Relaxed structures: ScBiO3

Films of ScBiO3 with (100) faces were cut to different thicknesses. Each has the bulk's composition, and bare surfaces. Indices refer to the conventional cell of the ordered crystal (Pnma). The in-plane lattice was held at the bulk's, and all atoms relaxed.

ScBiO3 (Pnma), relaxed in HSE06:
{"group": "Pnma", "cell": {"a": 5.865, "b": 8.014, "c": 5.534}, "sites": [["Bi", "4c", 0.0389, 0.25, 0.4899], ["O", "4c", 0.036, 0.75, 0.1184], ["O", "8d", 0.19, 0.5554, 0.6809], ["Sc", "4a", 0, 0, 0]]}

ScBiO3 (Pnma), relaxed in r2SCAN:
{"group": "Pnma", "cell": {"a": 5.867, "b": 8.034, "c": 5.548}, "sites": [["Bi", "4c", 0.0402, 0.25, 0.4898], ["O", "4c", 0.0356, 0.75, 0.1167], ["O", "8d", 0.1907, 0.555, 0.6821], ["Sc", "4a", 0, 0, 0]]}

ScBiO3 (Pnma), relaxed in r2SCAN+D3(BJ):
{"group": "Pnma", "cell": {"a": 5.847, "b": 8.006, "c": 5.53}, "sites": [["Bi", "4c", 0.0416, 0.25, 0.4897], ["O", "4c", 0.0353, 0.75, 0.1162], ["O", "8d", 0.1906, 0.5547, 0.6821], ["Sc", "4a", 0, 0, 0]]}

The (100) surface of ScBiO3 (Pnma), 5.8 Å film, relaxed in HSE06:
20
Lattice="8.0139 0 0 0 5.5337 0 0 0 18.1533" pbc="T T F"
O 4.257 3.792 6.709
O 7.764 3.792 6.709
Bi 2.003 2.896 7.093
O 6.01 0.639 7.364
Bi 6.01 2.828 7.622
O 2.003 4.823 7.903
Sc 4.124 5.42 7.872
Sc 7.897 5.42 7.872
O 0.57 1.797 8.529
O 3.437 1.797 8.529
O 4.577 4.564 9.624
O 7.444 4.564 9.624
O 6.01 2.056 10.25
Sc 0.117 2.653 10.282
Sc 3.89 2.653 10.282
Bi 2.003 0.061 10.531
O 2.003 3.405 10.789
Bi 6.01 0.129 11.06
O 0.25 1.025 11.444
O 3.757 1.025 11.444

The (100) surface of ScBiO3 (Pnma), 5.8 Å film, relaxed in PBEsol:
20
Lattice="7.9919 0 0 0 5.5317 0 0 0 18.1533" pbc="T T F"
O 4.216 3.791 6.716
O 7.772 3.791 6.716
Bi 1.998 2.912 7.099
O 5.994 0.62 7.38
Bi 5.994 2.821 7.665
O 1.998 4.859 7.943
Sc 4.118 5.417 7.876
Sc 7.87 5.417 7.876
O 0.566 1.781 8.542
O 3.43 1.781 8.542
O 4.562 4.547 9.612
O 7.426 4.547 9.612
O 5.994 2.093 10.21
Sc 0.122 2.651 10.278
Sc 3.874 2.651 10.278
Bi 1.998 0.055 10.488
O 1.998 3.386 10.773
Bi 5.994 0.146 11.054
O 0.22 1.025 11.438
O 3.776 1.025 11.438

The (100) surface of ScBiO3 (Pnma), 5.8 Å film, relaxed in r2SCAN:
20
Lattice="8.0363 0 0 0 5.5483 0 0 0 18.1533" pbc="T T F"
O 4.26 3.802 6.708
O 7.794 3.802 6.708
Bi 2.009 2.905 7.09
O 6.027 0.633 7.371
Bi 6.027 2.835 7.636
O 2.009 4.845 7.913
Sc 4.137 5.435 7.868
Sc 7.917 5.435 7.868
O 0.573 1.799 8.534
O 3.445 1.799 8.534
O 4.591 4.573 9.619
O 7.463 4.573 9.619
O 6.027 2.071 10.24
Sc 0.119 2.661 10.285
Sc 3.899 2.661 10.285
Bi 2.009 0.061 10.517
O 2.009 3.408 10.783
Bi 6.027 0.13 11.063
O 0.242 1.028 11.445
O 3.776 1.028 11.445

The (100) surface of ScBiO3 (Pnma), 5.8 Å film, relaxed in r2SCAN+D3(BJ):
20
Lattice="8.0048 0 0 0 5.5299 0 0 0 18.1533" pbc="T T F"
O 4.241 3.787 6.701
O 7.766 3.787 6.701
Bi 2.001 2.89 7.083
O 6.004 0.633 7.362
Bi 6.004 2.827 7.639
O 2.001 4.829 7.908
Sc 4.118 5.418 7.865
Sc 7.889 5.418 7.865
O 0.57 1.795 8.537
O 3.433 1.795 8.537
O 4.572 4.56 9.616
O 7.435 4.56 9.616
O 6.004 2.064 10.245
Sc 0.116 2.653 10.288
Sc 3.887 2.653 10.288
Bi 2.001 0.062 10.515
O 2.001 3.398 10.791
Bi 6.004 0.125 11.07
O 0.239 1.022 11.452
O 3.763 1.022 11.452

The (100) surface of ScBiO3 (Pnma), 8.8 Å film, relaxed in HSE06:
30
Lattice="8.0139 0 0 0 5.5337 0 0 0 21.0701" pbc="T T F"
O 4.285 3.679 6.709
O 7.736 3.679 6.709
O 6.01 0.608 7.289
Bi 2.003 2.767 7.252
Bi 6.01 2.761 7.708
Sc 4.126 5.378 7.717
Sc 7.895 5.378 7.717
O 2.003 4.835 7.775
O 0.553 1.732 8.666
O 3.454 1.732 8.666
O 4.438 4.554 9.494
O 7.583 4.554 9.494
Bi 2.003 0.065 10.174
O 6.01 2.102 10.322
Sc 0 2.767 10.535
Sc 4.007 2.767 10.535
O 2.003 3.432 10.748
Bi 6.01 5.469 10.896
O 0.431 0.979 11.576
O 3.576 0.979 11.576
O 4.56 3.802 12.404
O 7.461 3.802 12.404
O 6.01 0.699 13.295
Sc 0.119 0.156 13.354
Sc 3.888 0.156 13.354
Bi 2.003 2.773 13.363
Bi 6.01 2.767 13.818
O 2.003 4.926 13.781
O 0.278 1.854 14.361
O 3.729 1.854 14.361

The (100) surface of ScBiO3 (Pnma), 8.8 Å film, relaxed in PBEsol:
30
Lattice="7.9919 0 0 0 5.5317 0 0 0 21.0701" pbc="T T F"
O 4.234 3.649 6.735
O 7.754 3.649 6.735
O 5.994 0.578 7.299
Bi 1.998 2.777 7.257
Sc 4.118 5.364 7.723
Sc 7.87 5.364 7.723
Bi 5.994 2.734 7.771
O 1.998 4.879 7.773
O 0.546 1.7 8.704
O 3.45 1.7 8.704
O 4.418 4.533 9.487
O 7.569 4.533 9.487
Bi 1.998 0.09 10.143
O 5.994 2.132 10.303
Sc 0 2.766 10.535
Sc 3.996 2.766 10.535
O 1.998 3.4 10.767
Bi 5.994 5.442 10.927
O 0.422 0.999 11.583
O 3.573 0.999 11.583
O 4.542 3.831 12.366
O 7.446 3.831 12.366
Sc 0.122 0.167 13.347
Sc 3.874 0.167 13.347
O 5.994 0.653 13.297
Bi 1.998 2.798 13.299
Bi 5.994 2.755 13.813
O 1.998 4.954 13.771
O 0.238 1.883 14.335
O 3.758 1.883 14.335

The (100) surface of ScBiO3 (Pnma), 8.8 Å film, relaxed in r2SCAN:
30
Lattice="8.0363 0 0 0 5.5483 0 0 0 21.0701" pbc="T T F"
O 4.284 3.677 6.712
O 7.771 3.677 6.712
Bi 2.009 2.772 7.245
O 6.027 0.596 7.293
Bi 6.027 2.757 7.723
Sc 4.137 5.387 7.711
Sc 7.918 5.387 7.711
O 2.009 4.855 7.772
O 0.554 1.727 8.677
O 3.464 1.727 8.677
O 4.449 4.559 9.49
O 7.606 4.559 9.49
Bi 2.009 0.073 10.168
O 6.027 2.12 10.314
Sc 0 2.774 10.535
Sc 4.018 2.774 10.535
O 2.009 3.428 10.756
Bi 6.027 5.475 10.902
O 0.431 0.989 11.58
O 3.587 0.989 11.58
O 4.572 3.822 12.393
O 7.482 3.822 12.393
O 6.027 0.693 13.298
Bi 2.009 2.791 13.347
Sc 0.119 0.161 13.359
Sc 3.899 0.161 13.359
Bi 6.027 2.777 13.825
O 2.009 4.953 13.778
O 0.266 1.871 14.358
O 3.753 1.871 14.358

The (100) surface of ScBiO3 (Pnma), 8.8 Å film, relaxed in r2SCAN+D3(BJ):
30
Lattice="8.0048 0 0 0 5.5299 0 0 0 21.0701" pbc="T T F"
O 4.263 3.664 6.711
O 7.744 3.664 6.711
Bi 2.001 2.764 7.241
O 6.004 0.6 7.289
Bi 6.004 2.754 7.734
Sc 4.119 5.375 7.712
Sc 7.888 5.375 7.712
O 2.001 4.846 7.771
O 0.549 1.724 8.681
O 3.453 1.724 8.681
O 4.43 4.547 9.488
O 7.577 4.547 9.488
Bi 2.001 0.074 10.166
O 6.004 2.113 10.315
Sc 0 2.765 10.535
Sc 4.002 2.765 10.535
O 2.001 3.417 10.755
Bi 6.004 5.456 10.904
O 0.427 0.983 11.582
O 3.575 0.983 11.582
O 4.551 3.806 12.389
O 7.456 3.806 12.389
O 6.004 0.684 13.299
Bi 2.001 2.776 13.336
Sc 0.117 0.155 13.358
Sc 3.886 0.155 13.358
Bi 6.004 2.766 13.829
O 2.001 4.93 13.781
O 0.261 1.865 14.359
O 3.742 1.865 14.359

The (100) surface of ScBiO3 (Pnma), 11.7 Å film, relaxed in HSE06:
40
Lattice="8.0139 0 0 0 5.5337 0 0 0 23.9869" pbc="T T F"
O 4.28 3.719 6.687
O 7.741 3.719 6.687
Bi 2.003 2.816 7.223
O 6.01 0.643 7.291
Bi 6.01 2.808 7.651
Sc 4.11 5.416 7.734
Sc 7.911 5.416 7.734
O 2.003 4.862 7.772
O 0.556 1.766 8.655
O 3.45 1.766 8.655
O 4.435 4.581 9.49
O 7.586 4.581 9.49
Bi 2.003 0.11 10.3
O 6.01 2.117 10.328
Sc 4.019 2.77 10.458
Sc 8.002 2.77 10.458
O 2.003 3.421 10.749
Bi 6.01 5.533 10.916
O 0.428 1.029 11.638
O 3.579 1.029 11.638
O 4.435 3.796 12.349
O 7.586 3.796 12.349
Bi 2.003 2.766 13.071
O 6.01 0.654 13.238
Sc 0.012 0.004 13.529
Sc 3.995 0.004 13.529
Bi 6.01 2.876 13.687
O 2.003 4.883 13.659
O 0.428 1.814 14.496
O 3.579 1.814 14.496
O 4.563 4.533 15.332
O 7.457 4.533 15.332
O 6.01 2.095 16.215
Bi 2.003 0.041 16.336
Sc 0.103 2.649 16.253
Sc 3.904 2.649 16.253
O 2.003 3.41 16.696
Bi 6.01 0.049 16.763
O 0.273 0.952 17.3
O 3.734 0.952 17.3

The (100) surface of ScBiO3 (Pnma), 11.7 Å film, relaxed in PBEsol:
40
Lattice="7.9919 0 0 0 5.5317 0 0 0 23.9869" pbc="T T F"
O 4.23 3.699 6.72
O 7.758 3.699 6.72
Bi 1.998 2.83 7.245
O 5.994 0.619 7.307
Bi 5.994 2.788 7.716
Sc 4.105 5.41 7.749
Sc 7.882 5.41 7.749
O 1.998 4.909 7.797
O 0.548 1.736 8.697
O 3.448 1.736 8.697
O 4.426 4.572 9.496
O 7.562 4.572 9.496
Bi 1.998 0.134 10.255
O 5.994 2.142 10.296
Sc 4.007 2.773 10.475
Sc 7.981 2.773 10.475
O 1.998 3.403 10.725
Bi 5.994 5.531 10.941
O 0.418 1.057 11.657
O 3.578 1.057 11.657
O 4.414 3.823 12.33
O 7.574 3.823 12.33
Bi 1.998 2.765 13.046
O 5.994 0.637 13.261
Sc 0.011 0.008 13.512
Sc 3.985 0.008 13.512
Bi 5.994 2.9 13.732
O 1.998 4.908 13.691
O 0.43 1.806 14.491
O 3.566 1.806 14.491
O 4.544 4.502 15.29
O 7.444 4.502 15.29
O 5.994 2.143 16.19
Sc 0.109 2.644 16.238
Sc 3.887 2.644 16.238
Bi 1.998 0.022 16.271
Bi 5.994 0.064 16.742
O 1.998 3.385 16.68
O 0.234 0.933 17.267
O 3.762 0.933 17.267

The (100) surface of ScBiO3 (Pnma), 11.7 Å film, relaxed in r2SCAN:
40
Lattice="8.0363 0 0 0 5.5483 0 0 0 23.9869" pbc="T T F"
O 4.28 3.722 6.688
O 7.774 3.722 6.688
Bi 2.009 2.823 7.219
O 6.027 0.635 7.296
Bi 6.027 2.81 7.666
Sc 4.121 5.429 7.728
Sc 7.933 5.429 7.728
O 2.009 4.884 7.774
O 0.557 1.763 8.663
O 3.461 1.763 8.663
O 4.448 4.592 9.486
O 7.607 4.592 9.486
Bi 2.009 0.118 10.287
O 6.027 2.136 10.319
Sc 4.028 2.78 10.462
Sc 8.027 2.78 10.462
O 2.009 3.424 10.741
Bi 6.027 0.002 10.915
O 0.426 1.041 11.644
O 3.593 1.041 11.644
O 4.444 3.815 12.343
O 7.611 3.815 12.343
Bi 2.009 2.776 13.072
O 6.027 0.65 13.246
Sc 0.01 0.006 13.525
Sc 4.008 0.006 13.525
Bi 6.027 2.892 13.7
O 2.009 4.91 13.668
O 0.429 1.817 14.5
O 3.589 1.817 14.5
O 4.576 4.537 15.324
O 7.479 4.537 15.324
O 6.027 2.11 16.213
Bi 2.009 0.035 16.321
Sc 0.103 2.655 16.259
Sc 3.915 2.655 16.259
O 2.009 3.409 16.691
Bi 6.027 0.049 16.768
O 0.262 0.948 17.299
O 3.756 0.948 17.299

The (100) surface of ScBiO3 (Pnma), 11.7 Å film, relaxed in r2SCAN+D3(BJ):
40
Lattice="8.0048 0 0 0 5.5299 0 0 0 23.9869" pbc="T T F"
O 4.261 3.707 6.692
O 7.746 3.707 6.692
Bi 2.001 2.811 7.22
O 6.004 0.636 7.296
Bi 6.004 2.803 7.681
Sc 4.104 5.415 7.733
Sc 7.903 5.415 7.733
O 2.001 4.871 7.78
O 0.553 1.757 8.669
O 3.449 1.757 8.669
O 4.428 4.578 9.49
O 7.579 4.578 9.49
Bi 2.001 0.115 10.286
O 6.004 2.128 10.324
Sc 4.013 2.769 10.465
Sc 7.994 2.769 10.465
O 2.001 3.41 10.739
Bi 6.004 5.526 10.922
O 0.421 1.037 11.647
O 3.581 1.037 11.647
O 4.424 3.801 12.34
O 7.583 3.801 12.34
Bi 2.001 2.761 13.065
O 6.004 0.645 13.247
Sc 0.01 0.004 13.521
Sc 3.992 0.004 13.521
Bi 6.004 2.88 13.701
O 2.001 4.893 13.663
O 0.426 1.813 14.497
O 3.577 1.813 14.497
O 4.556 4.522 15.317
O 7.451 4.522 15.317
O 6.004 2.106 16.207
Bi 2.001 0.038 16.306
Sc 0.102 2.65 16.254
Sc 3.901 2.65 16.254
O 2.001 3.401 16.69
Bi 6.004 0.047 16.767
O 0.258 0.942 17.295
O 3.744 0.942 17.295
